Relaxed structures: CuGa2AsSe2

Films of CuGa2AsSe2 were cut with (010), (100) or (110) faces. Each has the bulk's composition, and bare surfaces. Indices refer to the conventional cell of the ordered crystal (Cmc21). The in-plane lattice was held at the bulk's, and all atoms relaxed.

CuGa2AsSe2 (Cmc21), relaxed in r2SCAN+D3(BJ)-ATM:
{"group": "Cmc2_1", "cell": {"a": 11.855, "b": 6.84, "c": 6.57}, "sites": [["As", "4a", 0, 0.1466, 0.6457], ["Cu", "4a", 0, 0.1694, 0.0002], ["Ga", "8b", 0.1552, 0.3236, 0.5148], ["Se", "8b", 0.167, 0.3337, 0.1338]]}

The (010) surface of CuGa2AsSe2 (Cmc21), 10.3 Å film, relaxed in r2SCAN+D3(BJ)-ATM:
36
Lattice="6.5696 0 0 0 11.8542 0 0 0 21.3217" pbc="T T F"
As 0.795 0 6.361
Se 0.875 3.907 6.534
Se 0.875 7.947 6.534
Cu 2.93 0 7.265
Ga 3.071 4.114 7.302
Ga 3.071 7.74 7.302
Ga 0.237 1.862 7.711
Cu 0.241 5.927 7.735
As 4.464 5.927 7.741
Ga 0.237 9.992 7.711
Se 4.185 1.979 7.827
Se 4.185 9.875 7.827
As 1.023 5.927 9.941
Cu 3.377 5.927 9.895
Se 0.926 1.951 10.127
Se 0.926 9.903 10.127
Ga 3.439 1.842 10.189
Ga 3.439 10.012 10.189
Ga 0.154 4.085 11.133
Ga 0.154 7.769 11.133
Se 4.21 3.976 11.195
Se 4.21 7.878 11.195
Cu 0.092 0 11.427
As 4.308 0 11.38
Se 0.9 3.948 13.495
Se 0.9 7.906 13.495
As 1.18 0 13.58
Cu 3.526 0 13.587
Ga 3.522 4.065 13.611
Ga 3.522 7.789 13.611
Ga 6.355 1.813 14.019
Ga 6.355 10.041 14.019
Cu 6.214 5.927 14.057
Se 4.159 2.02 14.788
Se 4.159 9.834 14.788
As 4.08 5.927 14.96

The (100) surface of CuGa2AsSe2 (Cmc21), 11.9 Å film, relaxed in HSE06:
24
Lattice="6.8995 0 0 0 6.6107 0 0 0 22.8594" pbc="T T F"
Se 1.144 0.939 6.227
Se 5.756 4.244 6.227
Ga 0.783 3.15 7.071
Ga 6.117 6.455 7.071
Cu 2.203 0.013 8.274
Cu 4.697 3.319 8.274
As 4.471 0.951 8.392
As 2.428 4.257 8.392
Ga 5.631 0.209 10.345
Ga 1.269 3.515 10.345
Se 1.12 0.971 10.405
Se 5.779 4.277 10.405
Ga 2.181 0.209 12.514
Se 4.57 0.971 12.454
Ga 4.719 3.515 12.514
Se 2.33 4.277 12.454
As 1.022 0.951 14.467
As 5.878 4.257 14.467
Cu 5.653 0.013 14.585
Cu 1.247 3.319 14.585
Ga 4.232 3.15 15.788
Ga 2.667 6.455 15.788
Se 4.593 0.939 16.633
Se 2.306 4.244 16.633

The (100) surface of CuGa2AsSe2 (Cmc21), 11.9 Å film, relaxed in PBEsol:
24
Lattice="6.8404 0 0 0 6.5675 0 0 0 22.8594" pbc="T T F"
Se 1.158 0.921 6.304
Se 5.682 4.204 6.304
Ga 0.767 3.119 7.179
Ga 6.073 6.403 7.179
Cu 2.14 0.017 8.331
Cu 4.7 3.3 8.331
As 4.366 0.976 8.416
As 2.475 4.26 8.416
Ga 5.561 0.209 10.35
Se 1.118 0.951 10.37
Ga 1.279 3.493 10.35
Se 5.722 4.235 10.37
Ga 2.141 0.209 12.509
Se 4.538 0.951 12.49
Ga 4.7 3.493 12.509
Se 2.302 4.235 12.49
As 0.946 0.976 14.444
As 5.895 4.26 14.444
Cu 5.56 0.017 14.528
Cu 1.28 3.3 14.528
Ga 4.187 3.119 15.68
Ga 2.653 6.403 15.68
Se 4.578 0.921 16.555
Se 2.262 4.204 16.555

The (100) surface of CuGa2AsSe2 (Cmc21), 11.9 Å film, relaxed in r2SCAN:
24
Lattice="6.8697 0 0 0 6.5973 0 0 0 22.8594" pbc="T T F"
Se 1.155 0.933 6.278
Se 5.715 4.231 6.278
Ga 0.781 3.146 7.113
Ga 6.088 6.444 7.113
Cu 2.191 0.008 8.31
Cu 4.679 3.306 8.31
As 4.424 0.966 8.402
As 2.445 4.265 8.402
Ga 5.596 0.207 10.344
Ga 1.274 3.506 10.344
Se 1.121 0.962 10.391
Se 5.748 4.26 10.391
Ga 2.161 0.207 12.515
Se 4.556 0.962 12.468
Ga 4.708 3.506 12.515
Se 2.313 4.26 12.468
Cu 5.626 0.008 14.55
As 0.99 0.966 14.457
Cu 1.244 3.306 14.55
As 5.88 4.265 14.457
Ga 4.216 3.146 15.747
Ga 2.653 6.444 15.747
Se 4.59 0.933 16.581
Se 2.28 4.231 16.581

The (100) surface of CuGa2AsSe2 (Cmc21), 11.9 Å film, relaxed in r2SCAN+D3(BJ)-ATM:
24
Lattice="6.8403 0 0 0 6.5696 0 0 0 22.8594" pbc="T T F"
Se 1.158 0.927 6.283
Se 5.683 4.212 6.283
Ga 0.773 3.129 7.128
Ga 6.068 6.414 7.128
Cu 2.173 0.011 8.321
Cu 4.668 3.296 8.321
As 4.403 0.963 8.412
As 2.437 4.248 8.412
Ga 5.572 0.206 10.348
Ga 1.269 3.491 10.348
Se 1.117 0.959 10.393
Se 5.723 4.243 10.393
Ga 2.152 0.206 12.511
Se 4.537 0.959 12.467
Ga 4.689 3.491 12.511
Se 2.303 4.243 12.467
As 0.983 0.963 14.448
As 5.857 4.248 14.448
Cu 5.593 0.011 14.538
Cu 1.248 3.296 14.538
Ga 4.193 3.129 15.731
Ga 2.648 6.414 15.731
Se 4.578 0.927 16.577
Se 2.263 4.212 16.577

The (110) surface of CuGa2AsSe2 (Cmc21), 11.9 Å film, relaxed in HSE06:
24
Lattice="6.6107 0 0 0 6.9108 0 0 0 23.1707" pbc="T T F"
As 0.907 6.386 6.404
Se 4.224 3.853 6.553
Ga 6.455 4.422 7.136
Cu 3.097 5.916 7.134
Ga 0.163 0.474 8.438
Se 4.245 0.582 8.628
Se 0.973 2.816 8.582
Ga 3.505 3.004 8.698
Cu 0.037 4.044 10.521
Ga 3.463 6.184 10.593
Se 0.94 6.363 10.583
As 4.29 3.959 10.725
As 0.985 2.959 12.445
Se 4.246 0.556 12.588
Ga 0.157 0.734 12.578
Cu 3.343 2.875 12.65
Ga 0.2 3.914 14.473
Se 0.94 6.337 14.543
Se 4.278 4.103 14.589
Ga 3.469 6.445 14.733
Cu 6.403 1.002 16.036
Ga 3.149 2.496 16.035
Se 0.918 3.066 16.617
As 4.212 0.532 16.767

The (110) surface of CuGa2AsSe2 (Cmc21), 11.9 Å film, relaxed in PBEsol:
24
Lattice="6.5675 0 0 0 6.8443 0 0 0 23.1707" pbc="T T F"
As 0.948 6.3 6.456
Se 4.179 3.836 6.607
Ga 6.408 4.383 7.235
Cu 3.071 5.821 7.25
Ga 0.158 0.436 8.478
Se 4.205 0.557 8.622
Se 0.97 2.768 8.651
Ga 3.477 2.982 8.752
Cu 0.035 4.009 10.486
Ga 3.431 6.111 10.593
Se 0.916 6.252 10.61
As 4.291 3.896 10.79
As 1.007 2.956 12.381
Se 4.199 0.6 12.561
Ga 0.147 0.741 12.578
Cu 3.319 2.843 12.684
Ga 0.193 3.87 14.419
Se 4.253 4.084 14.52
Se 0.922 6.295 14.548
Ga 3.442 6.416 14.693
Cu 6.355 1.031 15.921
Ga 3.124 2.469 15.936
Se 0.895 3.016 16.564
As 4.232 0.552 16.715

The (110) surface of CuGa2AsSe2 (Cmc21), 11.9 Å film, relaxed in r2SCAN:
24
Lattice="6.5973 0 0 0 6.8733 0 0 0 23.1707" pbc="T T F"
As 0.937 6.344 6.429
Se 4.208 3.861 6.579
Ga 6.449 4.398 7.155
Cu 3.086 5.884 7.193
Ga 0.163 0.463 8.451
Se 4.232 0.572 8.626
Se 0.967 2.804 8.618
Ga 3.491 2.994 8.718
Cu 0.03 4.016 10.528
Ga 3.449 6.148 10.598
Se 0.928 6.302 10.592
As 4.295 3.932 10.746
As 0.996 2.95 12.425
Se 4.226 0.579 12.579
Ga 0.15 0.734 12.573
Cu 3.328 2.865 12.643
Ga 0.193 3.887 14.453
Se 0.934 6.309 14.544
Se 4.265 4.077 14.552
Ga 3.462 6.418 14.72
Cu 6.385 0.997 15.978
Ga 3.15 2.483 16.015
Se 0.909 3.02 16.592
As 4.236 0.537 16.741

The (110) surface of CuGa2AsSe2 (Cmc21), 11.9 Å film, relaxed in r2SCAN+D3(BJ)-ATM:
24
Lattice="6.5696 0 0 0 6.8431 0 0 0 23.1707" pbc="T T F"
As 0.932 6.324 6.435
Se 4.186 3.833 6.585
Ga 6.422 4.379 7.162
Cu 3.074 5.856 7.208
Ga 0.164 0.461 8.459
Se 4.215 0.568 8.64
Se 0.963 2.794 8.629
Ga 3.476 2.981 8.728
Cu 0.032 4.004 10.527
Ga 3.433 6.118 10.604
Se 0.924 6.276 10.594
As 4.278 3.911 10.752
As 0.994 2.94 12.419
Se 4.209 0.575 12.576
Ga 0.148 0.733 12.567
Cu 3.317 2.847 12.643
Ga 0.191 3.87 14.443
Se 4.248 4.057 14.541
Se 0.93 6.283 14.531
Ga 3.448 6.39 14.712
Cu 6.359 0.995 15.963
Ga 3.137 2.472 16.009
Se 0.901 3.018 16.585
As 4.217 0.527 16.735
